In2AlNAs2 (Imm2)

This crystal was modelled from In2AlPAs2 (Imm2; itself made from InAs by substitution) by replacing P by N.

The DFT code relaxed the cell in PBE, with the DFT code's soft PAW datasets, plane waves to 420 eV, Gaussian smearing of 0.1 eV. A copy was also relaxed with the machine-learned potential PET-MAD-S 1.6.

Computing times, on virtual CPUs of a shared Intel Xeon (Granite Rapids) server
Method | k-points | One run
PBE | 10×10×10 | 3.5 min on 1 CPU
r2SCAN+D3(BJ)-ATM+SOC | 10×10×10 | 9.8 min on 2 CPUs
PET-MAD-S 1.6 | n/a | under 1 s on 1 CPU
One run is the wall time to compute the 6-atom cell from scratch, at fixed geometry with those k-points, plus any analysis of its bands, orbitals and charges, which differs between methods.

The density of states is a broadened average over interpolated bands, and can be 20% or more from the value at the Fermi level itself.

The crystal is orthorhombic (Imm2). Its primitive cell in POSCAR format:
In2AlNAs2
1.0
0 -3.8492 0
-4.0935 0 0
2.0467 -1.9246 -8.3281
Al N As In
1 1 2 2
Direct
0.8919 0.6081 0.2163
0.3477 0.6523 0.3046
0.9737 0.0263 0.0527
0.6759 0.3241 0.6481
0.2819 0.2181 0.4363
0.579 0.921 0.8421

Property | Method and value
Formation energy (eV/atom) | PBE gives −0.133, PET-MAD-S 1.6 gives −0.289
Volume per atom (Å³) | PBE gives 21.87, PET-MAD-S 1.6 gives 21.27
Bulk modulus (GPa) | PBE gives 72, PET-MAD-S 1.6 gives 82
Density of states at E_F (states/eV per atom) | PBE gives 0.09
Shear modulus (GPa) | PBE gives 30, PET-MAD-S 1.6 gives 36
Highest phonon at Γ (cm⁻¹) | PBE gives 408, PET-MAD-S 1.6 gives 446

It has no band gap in PBE, and the states at the Fermi level are mainly As p.

At 0 K, PBE finds no imaginary vibration at the zone centre.